V2WC2 (R3m)

This crystal was modelled from Ti2WC2 (R3m; itself made from Ta2VC2 by substitution) by replacing Ti by V.

Method
Structure relaxed by r2SCAN in a DFT program. Relaxed separately: the hybrid HSE06.

Computing times, on virtual CPUs of a shared AMD EPYC server
Method | k-points | One run
r2SCAN | 14×14×14 | 1.8 min on 1 CPU
HSE06 | 11×11×11 | 52 s on 6 CPUs
PBEsol+DMFT (w2dynamics) | 16×16×16 | not given
One run is the wall time to compute the 5-atom cell from scratch, at fixed geometry with those k-points, plus any analysis of its bands, orbitals and charges, which differs between methods. DMFT's k-points and times are for primitive cells, which can have fewer atoms, and one run covers its bands and all the iterations of its loop.

The formation energy's elemental references include diamond-cubic C. The plasma energy is the unscreened one, from the bands' slopes on the Fermi surface, which was sampled on a fine grid of its own, and not on the k-mesh. It is not the plasmon's energy, which is shifted by transitions between bands. Among metals that have been measured, Drude fits to optical data mostly come within 10% of such values for simple and noble metals. They are up to about 40% lower for transition metals and their compounds, and lower still for strongly correlated ones. The mean over directions is a root mean square. Spin-orbit coupling can matter with W: in tests on metals with 5d elements, it lowered the plasma energy by 5% typically and 17% at most. The resistivity is only the part that phonons cause in a perfect, ordered crystal, by the Boltzmann equation with harmonic phonons and no thermal expansion. In tests, half of 74 compounds measured 1.1 to 2 times r2SCAN's value, or 1.2 to 2.1 times PBEsol's, in part from their defects. A quarter measured more, carbides often several times as much, and a few about a third less than was computed. Spin-orbit coupling is left out, and can matter with W: in tests with Ta, W, Re, Ir and Pt, leaving it out put the resistivity 4 to 36% low. With a mean free path under about 3 nm a real metal's resistivity begins to saturate. That is left out, and may be why PBEsol puts titanium's and vanadium's about 25% high. Vanadium's is 60% high in r2SCAN, which makes its coupling too strong. The mean over directions is the inverse of the mean conductivity, and is near a polycrystal's value. HSE06 tends to make a metal's bands too wide and its moments too large, so a GGA is often nearer to measurement.

Structure
The crystal is trigonal (R3m). Its primitive cell in extended XYZ format, in Å:
5
Lattice="-1.4731 2.5514 0 1.4731 2.5514 0 1.4731 -0.8505 -7.0088" pbc="T T T"
C 0 3.402 -1.191
C 1.473 0.85 -5.75
V 0 1.701 -6.98
V 1.473 2.551 -4.687
W 0 1.701 -2.418

Properties
Property | Method and value
Formation energy (eV/atom) | r2SCAN gives −0.444, HSE06 gives −0.436
Volume per atom (Å³) | r2SCAN gives 10.54, HSE06 gives 10.33
Resistivity from phonons at 300 K (mean over directions), in μΩ cm | r2SCAN gives 30.9
Drude plasma energy (mean over directions), in eV | r2SCAN gives 5.42

It has no band gap in r2SCAN, and the states at the Fermi level are mainly V d and W d. It has none in HSE06 either. Dynamical mean-field theory (PBEsol+DMFT in w2dynamics; U = 4.9 eV and J = 0.64 eV on V d) describes the paramagnet at 600 K. Such results depend on U and J. The paramagnet is a Fermi liquid. It has a mass enhancement of 1.1 and no large unscreened d moment.

Stability
At 0 K, r2SCAN finds no imaginary vibration in a supercell of 625 atoms.